Relaxed structures: SiGe

In SiGe, one Si atom in 15 (next to 2 Ge and 2 Si) was replaced by Al or In. All runs used one cell of 30 atoms, in which the atoms and the lattice relaxed.

SiGe (I-4m2), relaxed in PBEsol (GPAW):
{"group": "I-4m2", "cell": {"a": 3.928, "c": 16.677}, "sites": [["Ge", "2c", 0, 0.5, 0.25], ["Ge", "4e", 0, 0, 0.1632], ["Si", "2b", 0, 0, 0.5], ["Si", "4f", 0, 0.5, 0.5799]]}

SiGe (I-4m2), relaxed in LDA (VASP):
{"group": "I-4m2", "cell": {"a": 3.908, "c": 16.59}, "sites": [["Ge", "2d", 0, 0.5, 0.75], ["Ge", "4e", 0, 0, 0.3368], ["Si", "2a", 0, 0, 0], ["Si", "4f", 0, 0.5, 0.0799]]}

Al substituting for Si (next to 2 Ge and 2 Si) in SiGe (I-4m2), 1 in 15, relaxed in r2SCAN (VASP):
30
Lattice="8.3649 0 2.7891 2.7855 0 -8.3589 -2.7897 8.3143 -5.574" pbc="T T T"
Si 0.049 8.291 -13.886
Ge 4.191 4.159 -9.782
Si 1.391 6.985 -9.753
Si 6.991 6.98 -9.735
Ge 5.573 2.724 -8.358
Ge 2.787 5.581 -8.379
Ge 8.36 5.581 -8.337
Si 4.216 1.321 -6.954
Ge 1.389 4.159 -6.961
Si -1.389 6.979 -6.964
Si 4.156 6.98 -6.981
Ge 6.956 4.159 -6.934
Ge 2.807 2.71 -5.595
Ge -0.002 5.598 -5.573
Ge 5.554 5.619 -5.572
Si 2.733 8.291 -5.619
Si 5.598 0.008 -5.55
Ge 8.338 2.727 -5.537
Si 1.397 1.351 -4.208
Ge 4.181 4.154 -4.179
Si 1.386 6.979 -4.182
Si 6.965 1.351 -4.149
Si 2.764 0.008 -2.808
Si 8.363 0.001 -2.784
Ge 0.024 2.727 -2.82
Ge 5.555 2.71 -2.762
Ge 2.807 5.619 -2.786
Si 4.145 1.321 -1.403
Ge 6.973 4.159 -1.396
Al 6.97 1.324 1.395

Al substituting for Si (next to 2 Ge and 2 Si) in SiGe (I-4m2), 1 in 15, relaxed in PBEsol (GPAW):
30
Lattice="8.378 0 2.7946 2.7893 0 -8.3737 -2.7944 8.322 -5.5842" pbc="T T T"
Si 0.052 8.299 -13.908
Ge 4.197 4.163 -9.802
Si 1.393 6.997 -9.77
Si 7.003 6.99 -9.751
Ge 5.582 2.729 -8.373
Ge 2.79 5.587 -8.396
Si 5.582 8.321 -8.373
Ge 8.373 5.587 -8.349
Si 4.228 1.318 -6.966
Ge 1.392 4.163 -6.973
Si -1.391 6.989 -6.978
Si 4.16 6.99 -6.995
Ge 6.967 4.163 -6.943
Si 5.609 0.009 -5.556
Ge 2.813 2.711 -5.607
Ge -0.002 5.604 -5.583
Ge 5.561 5.627 -5.58
Si 2.733 8.299 -5.632
Ge 8.352 2.727 -5.547
Si 1.398 1.349 -4.219
Si 6.976 1.349 -4.152
Ge 4.187 4.157 -4.186
Si 1.387 6.989 -4.189
Si 2.765 0.009 -2.815
Ge 0.022 2.727 -2.825
Ge 5.561 2.711 -2.765
Ge 2.813 5.627 -2.791
Si 4.147 1.318 -1.406
Ge 6.982 4.163 -1.398
Al 6.981 1.315 1.398

Al substituting for Si (next to 2 Ge and 2 Si) in SiGe (I-4m2), 1 in 15, relaxed in LDA (VASP):
30
Lattice="8.3324 0 2.78 2.774 0 -8.3294 -2.7792 8.2793 -5.5547" pbc="T T T"
Si 0.049 8.258 -13.837
Ge 4.173 4.142 -9.75
Si 1.385 6.961 -9.718
Si 6.965 6.954 -9.7
Ge 2.775 5.559 -8.351
Ge 5.551 2.715 -8.328
Ge 8.327 5.559 -8.306
Si 5.551 8.278 -8.328
Si 4.137 6.954 -6.957
Si 4.203 1.311 -6.929
Ge 1.384 4.141 -6.936
Ge 6.929 4.142 -6.907
Si -1.384 6.954 -6.941
Ge 2.797 2.697 -5.577
Ge -0.002 5.576 -5.554
Ge 5.531 5.598 -5.551
Si 2.721 8.258 -5.6
Si 5.578 0.009 -5.528
Ge 8.308 2.712 -5.518
Si 1.39 1.342 -4.196
Ge 4.164 4.136 -4.164
Si 1.379 6.954 -4.167
Si 6.938 1.342 -4.131
Si 2.75 0.009 -2.8
Ge 0.021 2.712 -2.809
Ge 5.531 2.697 -2.751
Ge 2.797 5.598 -2.776
Si 4.125 1.311 -1.398
Ge 6.944 4.141 -1.391
Al 6.943 1.312 1.391

In substituting for Si (next to 2 Ge and 2 Si) in SiGe (I-4m2), 1 in 15, relaxed in r2SCAN (VASP):
30
Lattice="8.391 0 2.8041 2.7922 0 -8.3977 -2.7994 8.3438 -5.6009" pbc="T T T"
Si 0.112 8.271 -13.89
Ge 4.218 4.184 -9.833
Si 1.393 7.013 -9.798
Si 7.019 6.993 -9.764
Ge 5.589 2.734 -8.396
Ge 2.792 5.594 -8.433
Ge 8.386 5.594 -8.359
Si 5.589 8.341 -8.396
Si 4.257 1.325 -6.972
Ge 1.405 4.185 -6.98
Ge 6.959 4.184 -6.959
Si -1.385 6.996 -7.007
Si 4.158 6.993 -7.028
Si 2.675 8.271 -5.706
Si 5.626 0.012 -5.561
Ge 2.828 2.715 -5.632
Ge -0.003 5.622 -5.599
Ge 5.554 5.647 -5.592
Ge 8.299 2.796 -5.488
Si 1.412 1.352 -4.256
Ge 4.193 4.163 -4.197
Si 1.379 6.996 -4.192
Si 6.973 1.352 -4.138
Ge 0.086 2.796 -2.906
Si 2.759 0.012 -2.834
Ge 5.557 2.715 -2.763
Ge 2.832 5.647 -2.803
Si 4.128 1.325 -1.423
Ge 6.98 4.185 -1.415
In 6.992 1.32 1.403

In substituting for Si (next to 2 Ge and 2 Si) in SiGe (I-4m2), 1 in 15, relaxed in PBEsol (GPAW):
30
Lattice="8.4026 0 2.8068 2.7957 0 -8.4049 -2.8034 8.3485 -5.6059" pbc="T T T"
Si 0.11 8.279 -13.906
Ge 4.223 4.187 -9.843
Si 1.395 7.023 -9.807
Si 7.03 7.002 -9.773
Ge 5.596 2.739 -8.403
Ge 2.795 5.599 -8.441
Ge 8.398 5.599 -8.365
Si 5.596 8.343 -8.403
Si 4.267 1.322 -6.978
Ge 1.408 4.187 -6.986
Ge 6.969 4.187 -6.964
Si -1.387 7.003 -7.014
Si 4.163 7.002 -7.034
Si 2.679 8.279 -5.707
Si 5.636 0.012 -5.563
Ge 2.833 2.714 -5.639
Ge -0.003 5.625 -5.604
Ge 5.56 5.651 -5.597
Ge 8.318 2.79 -5.499
Si 1.412 1.349 -4.262
Ge 4.198 4.163 -4.201
Si 1.381 7.003 -4.194
Si 6.984 1.349 -4.14
Ge 0.079 2.79 -2.903
Si 2.76 0.012 -2.838
Ge 5.563 2.714 -2.763
Ge 2.837 5.651 -2.805
Si 4.13 1.322 -1.423
Ge 6.989 4.187 -1.416
In 7.002 1.316 1.405

In substituting for Si (next to 2 Ge and 2 Si) in SiGe (I-4m2), 1 in 15, relaxed in LDA (VASP):
30
Lattice="8.3592 0 2.7915 2.7812 0 -8.3588 -2.789 8.3055 -5.5751" pbc="T T T"
Si 0.107 8.238 -13.832
Ge 4.201 4.165 -9.788
Si 1.387 6.986 -9.753
Si 6.993 6.966 -9.72
Ge 5.567 2.724 -8.357
Ge 2.78 5.571 -8.394
Si 5.567 8.3 -8.357
Ge 8.354 5.571 -8.32
Si -1.38 6.967 -6.975
Si 4.141 6.966 -6.994
Si 4.243 1.316 -6.941
Ge 1.401 4.165 -6.948
Ge 6.933 4.165 -6.926
Si 2.668 8.238 -5.674
Ge 2.818 2.7 -5.607
Ge -0.003 5.596 -5.574
Ge 5.532 5.623 -5.567
Si 5.606 0.012 -5.534
Ge 8.275 2.774 -5.471
Si 1.405 1.342 -4.238
Ge 4.176 4.142 -4.178
Si 1.374 6.967 -4.172
Si 6.948 1.342 -4.118
Ge 0.078 2.774 -2.885
Si 2.747 0.012 -2.822
Ge 2.821 5.623 -2.789
Ge 5.535 2.7 -2.748
Si 4.11 1.316 -1.415
Ge 6.952 4.165 -1.408
In 6.965 1.31 1.397
